Relaxed structures: TiNb3Ru4

A uniaxial stress strained TiNb3Ru4 along [100]. Positive strain is tensile. The atoms and the rest of the lattice relaxed, so that the only stress is the imposed one.

TiNb3Ru4 (Cmmm), -2% uniaxial strain along [100], relaxed in PBE (Quantum ESPRESSO):
{"group": "Cmmm", "cell": {"a": 6.546, "b": 12.264, "c": 3.091}, "sites": [["Nb", "2a", 0, 0, 0], ["Nb", "4i", 0, 0.2376, 0], ["Ru", "8q", 0.2294, 0.3767, 0.5], ["Ti", "2b", 0, 0.5, 0]]}

TiNb3Ru4 (Cmmm), -1% uniaxial strain along [100], relaxed in PBE (Quantum ESPRESSO):
{"group": "Cmmm", "cell": {"a": 6.612, "b": 12.197, "c": 3.081}, "sites": [["Nb", "2a", 0, 0, 0], ["Nb", "4i", 0, 0.2366, 0], ["Ru", "8q", 0.2282, 0.3765, 0.5], ["Ti", "2b", 0, 0.5, 0]]}

TiNb3Ru4 (Cmmm), +1% uniaxial strain along [100], relaxed in PBE (Quantum ESPRESSO):
{"group": "Cmmm", "cell": {"a": 6.746, "b": 12.099, "c": 3.06}, "sites": [["Nb", "2a", 0, 0, 0], ["Nb", "4i", 0, 0.2359, 0], ["Ru", "8q", 0.2268, 0.3762, 0.5], ["Ti", "2b", 0, 0.5, 0]]}

TiNb3Ru4 (Cmmm), +2% uniaxial strain along [100], relaxed in PBE (Quantum ESPRESSO):
{"group": "Cmmm", "cell": {"a": 6.813, "b": 12.054, "c": 3.051}, "sites": [["Nb", "2a", 0, 0, 0], ["Nb", "4i", 0, 0.2357, 0], ["Ru", "8q", 0.2262, 0.3761, 0.5], ["Ti", "2b", 0, 0.5, 0]]}

TiNb3Ru4 (Cmmm), +2% uniaxial strain along [100], other dimensions held, relaxed in PBE (Quantum ESPRESSO):
{"group": "Cmmm", "cell": {"a": 6.813, "b": 12.145, "c": 3.07}, "sites": [["Nb", "2a", 0, 0, 0], ["Nb", "4i", 0, 0.2362, 0], ["Ru", "8q", 0.2267, 0.3761, 0.5], ["Ti", "2b", 0, 0.5, 0]]}
